Trigonal Zn2NCl from first principles

The starting structure is that of ZnO (F-43m), with O replaced by equal parts of N and Cl in one ordered arrangement.

We optimised the atoms and lattice with plane-wave PBE+D3(BJ) in our DFT code, keeping the symmetry. We then ran the hybrid HSE06 (VASP) on the result. For comparison we relaxed it with the machine-learned potential PET-OMAD-S+D3(BJ).

Computing times, on virtual CPUs of a shared Intel Xeon (Granite Rapids) server
Method | k-points | One run
PBE+D3(BJ) (our DFT code) | 9×9×9 | 58 s on 1 CPU
revTPSS (VASP) | 9×9×9 | not given
HSE06 (VASP) | 5×5×5 | not given
PET-OMAD-S+D3(BJ) | n/a | 3 s on 1 CPU
One run is the wall time to compute the 4-atom cell from scratch, at fixed geometry with those k-points, plus any analysis of its bands, orbitals and charges, which differs between methods.

data_Zn2NCl
_symmetry_space_group_name_H-M 'R3m'
_symmetry_Int_Tables_number 160
_cell_length_a 3.442
_cell_length_b 3.442
_cell_length_c 19.325
_cell_angle_alpha 90
_cell_angle_beta 90
_cell_angle_gamma 120
loop_
_atom_site_label
_atom_site_fract_x
_atom_site_fract_y
_atom_site_fract_z
N1 0 0 0.8739
Cl1 0 0 0.377
Zn1 0 0 0.9712
Zn2 0 0 0.5279

Property | PBE+D3(BJ) | HSE06 | PET-OMAD-S+D3(BJ)
Band gap (eV) | 0.04 | 1.15 | n/a
Formation energy (eV/atom) | −0.310 | n/a | −0.343
Volume per atom (Å³) | 16.53 | n/a | 15.68
Bulk modulus (GPa) | 49 | n/a | 58
Shear modulus (GPa) | 18 | n/a | 15
Highest TO phonon at Γ (cm⁻¹) | 587 | n/a | 608

The PBE+D3(BJ) gap is so narrow that the bands may be crossed or inverted.

A sample of this composition has been made, with a cell that fits Pna21 (quoted by Li et al., 2016).

At 0 K, PBE+D3(BJ) finds no imaginary vibration at the zone centre.